Relaxed structures: Fe3Al2Si3

In Fe3Al2Si3, one Al atom in 8 (15-fold site) was replaced by Li, Sb or Au. All runs used one cell of 32 atoms, in which the atoms and the lattice relaxed.

Li substituting for Al (15-fold site) in Fe3Al2Si3 (P-1), 1 in 8, spin-polarized, relaxed in r2SCAN:
32
Lattice="-3.3632 -6.1684 0.0476 2.4804 -1.9178 6.8229 -5.7407 6.1411 0.0237" pbc="T T T"
Al -6.945 -2.093 0.322
Fe -3.234 -4.349 0.412
Fe -4.434 1.855 0.416
Al -2.418 -2.145 0.477
Si -5.607 -0.103 0.817
Si -1.082 -0.091 0.777
Fe -3.403 -0.243 1.597
Fe -7.943 -0.313 1.654
Al -5.616 3.441 1.896
Li -4.445 -2.7 1.97
Si -2.133 -4.276 2.394
Si -3.268 1.899 2.388
Fe -1.038 1.005 2.834
Fe -5.579 0.997 2.863
Si -2.19 -1.188 3.177
Si -6.715 -1.215 3.251
Si 0.097 -0.759 3.638
Si -4.448 -0.763 3.661
Fe -1.054 -2.926 4.009
Fe -5.62 -3.009 4.139
Si -3.335 -3.811 4.471
Si -4.534 2.33 4.493
Al -0.997 -5.381 4.99
Al -2.176 0.724 4.995
Fe 1.325 -1.645 5.238
Fe -3.218 -1.65 5.259
Si -5.552 -1.848 6.119
Si -0.975 -1.827 6.058
Fe -2.16 -3.755 6.425
Al -4.235 0.163 6.533
Fe -3.389 2.374 6.469
Al 0.346 0.18 6.567

Li substituting for Al (15-fold site) in Fe3Al2Si3 (P-1), 1 in 8, spin-polarized, relaxed in PBEsol (doubtful):
32
Lattice="-3.3484 -6.1364 0.0402 2.4844 -1.9078 6.8122 -5.7512 6.1287 0.0297" pbc="T T T"
Fe -3.212 -4.339 0.393
Al -6.926 -2.081 0.353
Fe -4.439 1.852 0.417
Al -2.437 -2.126 0.45
Si -5.594 -0.104 0.832
Si -1.078 -0.097 0.798
Fe -7.943 -0.3 1.649
Fe -3.383 -0.219 1.594
Al -5.626 3.443 1.905
Li -4.445 -2.672 1.959
Si -2.124 -4.259 2.382
Si -3.258 1.912 2.396
Fe -1.03 0.999 2.832
Fe -5.58 1.024 2.858
Si -6.71 -1.222 3.229
Si -2.178 -1.178 3.167
Si -4.447 -0.751 3.644
Si 0.105 -0.732 3.652
Fe -1.05 -2.919 4
Fe -5.622 -2.969 4.123
Si -3.341 -3.772 4.457
Si -4.533 2.343 4.489
Al -0.995 -5.355 4.971
Al -2.181 0.755 4.971
Fe 1.331 -1.631 5.241
Fe -3.209 -1.623 5.251
Si -0.971 -1.814 6.038
Si -5.535 -1.829 6.088
Fe -2.165 -3.728 6.403
Al -4.23 0.178 6.523
Fe -3.392 2.379 6.471
Al 0.354 0.188 6.576

Sb substituting for Al (15-fold site) in Fe3Al2Si3 (P-1), 1 in 8, spin-polarized, relaxed in r2SCAN (doubtful):
32
Lattice="-3.3901 -6.2238 0.047 2.5127 -1.9409 6.8607 -5.8156 6.2121 0.0231" pbc="T T T"
Al -2.371 -2.063 0.205
Fe -3.266 -4.335 0.414
Al -7.034 -2.127 0.387
Fe -4.488 1.871 0.404
Si -1.065 -0.071 0.798
Si -5.721 -0.044 0.799
Fe -3.43 -0.367 1.634
Fe -8.018 -0.341 1.668
Sb -4.471 -2.741 1.911
Al -5.725 3.474 1.888
Si -2.066 -4.396 2.432
Si -3.409 1.806 2.414
Fe -5.658 0.988 2.901
Fe -1.047 0.982 2.896
Si -6.805 -1.157 3.32
Si -2.187 -1.155 3.296
Si 0.112 -0.819 3.64
Si -4.492 -0.69 3.784
Fe -5.671 -2.959 4.075
Fe -1.057 -2.965 4.064
Si -3.341 -3.853 4.543
Si -4.566 2.396 4.503
Al -0.963 -5.424 5.026
Al -2.194 0.817 5.032
Fe -3.259 -1.672 5.32
Fe 1.354 -1.664 5.288
Si -1.028 -1.849 6.127
Si -5.604 -1.867 6.171
Al 0.288 0.182 6.402
Fe -2.222 -3.802 6.502
Fe -3.409 2.42 6.481
Al -4.276 0.183 6.569

Sb substituting for Al (15-fold site) in Fe3Al2Si3 (P-1), 1 in 8, spin-polarized, relaxed in PBEsol:
32
Lattice="-3.3926 -6.2073 0.0299 2.5119 -1.9157 6.8353 -5.7913 6.1801 0.0286" pbc="T T T"
Al -2.372 -2.071 0.229
Fe -3.26 -4.341 0.414
Al -7.02 -2.133 0.379
Fe -4.469 1.847 0.412
Si -5.702 -0.06 0.802
Si -1.071 -0.074 0.8
Fe -8.008 -0.319 1.642
Fe -3.433 -0.333 1.612
Sb -4.468 -2.727 1.906
Al -5.7 3.459 1.894
Si -2.069 -4.363 2.419
Si -3.375 1.809 2.408
Fe -5.631 0.986 2.881
Fe -1.026 0.982 2.874
Si -2.181 -1.168 3.243
Si -6.779 -1.167 3.273
Si 0.112 -0.786 3.642
Si -4.471 -0.656 3.779
Fe -5.661 -2.966 4.041
Fe -1.045 -2.951 4.026
Si -3.344 -3.829 4.512
Si -4.556 2.394 4.487
Al -0.977 -5.404 4.991
Al -2.181 0.802 5.002
Fe -3.253 -1.657 5.291
Fe 1.356 -1.638 5.26
Si -5.591 -1.865 6.107
Si -1.022 -1.841 6.071
Al 0.3 0.183 6.414
Fe -2.21 -3.789 6.47
Fe -3.391 2.41 6.468
Al -4.255 0.179 6.553

Au substituting for Al (15-fold site) in Fe3Al2Si3 (P-1), 1 in 8, relaxed in r2SCAN:
32
Lattice="-3.3572 -6.1608 0.0606 2.4805 -1.9316 6.8697 -5.7732 6.1567 0.0276" pbc="T T T"
Fe -3.188 -4.365 0.389
Al -6.946 -2.086 0.402
Al -2.423 -2.123 0.431
Fe -4.448 1.862 0.431
Si -5.649 -0.061 0.808
Si -1.074 -0.101 0.802
Fe -3.426 -0.262 1.621
Fe -7.97 -0.303 1.696
Au -4.553 -2.735 1.934
Al -5.662 3.443 1.913
Si -2.11 -4.301 2.428
Si -3.305 1.887 2.424
Fe -5.601 0.993 2.898
Fe -1.063 0.967 2.894
Si -2.182 -1.145 3.242
Si -6.75 -1.184 3.323
Si -4.468 -0.786 3.692
Si 0.101 -0.785 3.666
Fe -1.056 -2.923 4.036
Fe -5.663 -2.984 4.224
Si -3.343 -3.796 4.509
Si -4.543 2.345 4.526
Al -0.968 -5.358 5.041
Al -2.184 0.76 5.052
Fe -3.223 -1.633 5.3
Fe 1.322 -1.648 5.296
Si -0.981 -1.814 6.095
Si -5.555 -1.86 6.186
Fe -2.167 -3.72 6.425
Fe -3.413 2.374 6.531
Al -4.253 0.174 6.558
Al 0.346 0.196 6.551

Au substituting for Al (15-fold site) in Fe3Al2Si3 (P-1), 1 in 8, relaxed in PBEsol:
32
Lattice="-3.3555 -6.1548 0.0582 2.4808 -1.9281 6.8594 -5.7673 6.1491 0.0262" pbc="T T T"
Fe -3.187 -4.363 0.389
Al -6.941 -2.086 0.398
Al -2.425 -2.119 0.422
Fe -4.442 1.857 0.425
Si -5.643 -0.062 0.82
Si -1.077 -0.097 0.81
Fe -3.418 -0.255 1.614
Fe -7.964 -0.302 1.689
Au -4.533 -2.721 1.938
Al -5.65 3.445 1.917
Si -2.103 -4.297 2.42
Si -3.291 1.888 2.413
Fe -5.596 1.002 2.894
Fe -1.061 0.974 2.886
Si -2.179 -1.169 3.217
Si -6.741 -1.214 3.292
Si -4.463 -0.762 3.699
Si 0.104 -0.759 3.678
Fe -1.053 -2.929 4.029
Fe -5.659 -2.992 4.211
Si -3.351 -3.787 4.499
Si -4.547 2.345 4.523
Al -0.979 -5.366 5.02
Al -2.185 0.751 5.033
Fe -3.218 -1.633 5.293
Fe 1.326 -1.646 5.29
Si -0.974 -1.815 6.077
Si -5.547 -1.86 6.164
Fe -2.169 -3.713 6.417
Al -4.246 0.174 6.549
Fe -3.41 2.375 6.522
Al 0.349 0.196 6.552
